Relaxed structures: ScCoPdZn

One point defect at a time was put into ScCoPdZn: Sc vacancy; Sc-on-Zn antisite; O interstitial. The perfect cell has 32 atoms. Its lattice was held, and the atoms relaxed.

ScCoPdZn (F-43m), relaxed in r2SCAN:
{"group": "F-43m", "cell": {"a": 6.118}, "sites": [["Co", "4d", 0.25, 0.25, 0.75], ["Pd", "4c", 0.25, 0.25, 0.25], ["Sc", "4a", 0, 0, 0], ["Zn", "4b", 0, 0, 0.5]]}

ScCoPdZn (F-43m), relaxed in PBEsol:
{"group": "F-43m", "cell": {"a": 6.079}, "sites": [["Co", "4d", 0.25, 0.25, 0.75], ["Pd", "4c", 0.25, 0.25, 0.25], ["Sc", "4a", 0, 0, 0], ["Zn", "4b", 0, 0, 0.5]]}

A neutral Sc vacancy in ScCoPdZn (F-43m), 32-atom cell, relaxed in r2SCAN:
{"group": "F-43m", "cell": {"a": 12.235}, "sites": [["Co", "16e", 0.1203, 0.1203, 0.1203], ["Co", "16e", 0.1233, 0.1233, 0.6233], ["Pd", "16e", 0.1168, 0.1168, 0.8832], ["Pd", "16e", 0.1252, 0.1252, 0.3748], ["Sc", "4b", 0, 0, 0.5], ["Sc", "24g", 0.0018, 0.25, 0.75], ["Zn", "4c", 0.25, 0.25, 0.25], ["Zn", "4d", 0.25, 0.25, 0.75], ["Zn", "24f", 0, 0, 0.2503]]}

A neutral Sc vacancy in ScCoPdZn (F-43m), 32-atom cell, relaxed in PBEsol:
{"group": "F-43m", "cell": {"a": 12.157}, "sites": [["Co", "16e", 0.1203, 0.1203, 0.1203], ["Co", "16e", 0.1231, 0.1231, 0.6231], ["Pd", "16e", 0.1153, 0.1153, 0.8847], ["Pd", "16e", 0.1255, 0.1255, 0.3745], ["Sc", "4b", 0, 0, 0.5], ["Sc", "24g", 0.0025, 0.25, 0.75], ["Zn", "4c", 0.25, 0.25, 0.25], ["Zn", "4d", 0.25, 0.25, 0.75], ["Zn", "24f", 0, 0, 0.2512]]}

A neutral Sc-on-Zn antisite in ScCoPdZn (F-43m), 32-atom cell, relaxed in r2SCAN:
{"group": "F-43m", "cell": {"a": 12.235}, "sites": [["Co", "16e", 0.1243, 0.1243, 0.1243], ["Co", "16e", 0.125, 0.125, 0.625], ["Pd", "16e", 0.1243, 0.1243, 0.3757], ["Pd", "16e", 0.1243, 0.1243, 0.8757], ["Sc", "4a", 0, 0, 0], ["Sc", "4b", 0, 0, 0.5], ["Sc", "4d", 0.25, 0.25, 0.75], ["Sc", "24g", 0.0052, 0.25, 0.25], ["Zn", "4c", 0.25, 0.25, 0.25], ["Zn", "24f", 0, 0, 0.2499]]}

A neutral Sc-on-Zn antisite in ScCoPdZn (F-43m), 32-atom cell, relaxed in PBEsol:
{"group": "F-43m", "cell": {"a": 12.157}, "sites": [["Co", "16e", 0.1244, 0.1244, 0.1244], ["Co", "16e", 0.1252, 0.1252, 0.6252], ["Pd", "16e", 0.1242, 0.1242, 0.8758], ["Pd", "16e", 0.1244, 0.1244, 0.3756], ["Sc", "4a", 0, 0, 0], ["Sc", "4b", 0, 0, 0.5], ["Sc", "4d", 0.25, 0.25, 0.75], ["Sc", "24g", 0.005, 0.25, 0.25], ["Zn", "4c", 0.25, 0.25, 0.25], ["Zn", "24f", 0, 0, 0.2499]]}

A neutral O interstitial in ScCoPdZn (F-43m), 32-atom cell, relaxed in r2SCAN:
33
Lattice="0 6.1177 6.1177 6.1177 0 6.1177 6.1177 6.1177 0" pbc="T T T"
Sc 6.065 6.147 0.085
Pd 1.539 1.532 1.528
Pd 4.562 4.555 1.528
Zn 3.132 2.963 3.1
Sc 0.092 3.127 3.095
Sc 2.967 6.003 3.095
Zn 6.132 6.081 3.05
Pd 7.647 4.565 4.539
Pd 4.588 7.624 4.492
Pd 4.588 1.507 4.615
Co 4.572 4.558 4.611
Co 7.654 7.64 4.611
Pd 1.53 4.565 4.991
Zn 6.101 3.019 6.086
Sc 6.086 6.127 6.051
Zn 9.193 6.111 6.086
Sc 3.091 9.121 6.051
Zn 3.118 6.153 6.152
Zn 6.059 9.095 6.151
Sc 9.229 9.101 6.203
Co 7.647 4.565 7.176
Pd 4.615 4.575 7.646
Pd 7.637 7.597 7.646
Co 4.588 7.624 7.666
Co 10.706 7.624 7.739
Co 7.647 10.683 7.67
O 7.648 4.564 8.978
Zn 6.044 6.168 9.218
Sc 6.138 9.174 9.17
Zn 9.163 9.167 9.168
Sc 9.156 12.192 9.17
Co 7.64 7.608 10.729
Co 10.721 10.69 10.729

A neutral O interstitial in ScCoPdZn (F-43m), 32-atom cell, relaxed in PBEsol:
33
Lattice="0 6.0786 6.0786 6.0786 0 6.0786 6.0786 6.0786 0" pbc="T T T"
Sc 6.026 6.108 0.086
Pd 1.53 1.523 1.519
Pd 4.532 4.525 1.519
Zn 6.094 6.04 3.03
Zn 3.109 2.947 3.082
Sc 0.088 3.104 3.075
Sc 2.952 5.968 3.075
Pd 7.598 4.536 4.514
Pd 4.559 7.575 4.461
Pd 4.559 1.496 4.582
Co 4.541 4.53 4.58
Co 7.604 7.593 4.58
Pd 1.519 4.537 4.956
Zn 6.06 2.997 6.046
Sc 6.045 6.089 6.013
Zn 9.137 6.075 6.046
Sc 3.073 9.061 6.013
Zn 3.098 6.115 6.115
Zn 6.02 9.036 6.115
Sc 9.17 9.043 6.164
Co 7.598 4.536 7.127
Pd 4.586 4.546 7.597
Pd 7.588 7.549 7.597
Co 4.559 7.575 7.621
Co 7.598 10.615 7.62
Co 10.638 7.576 7.686
O 7.598 4.537 8.924
Sc 6.1 9.115 9.112
Zn 9.103 9.11 9.108
Sc 9.097 12.113 9.112
Zn 6.009 6.125 9.16
Co 7.593 7.557 10.659
Co 10.655 10.62 10.66
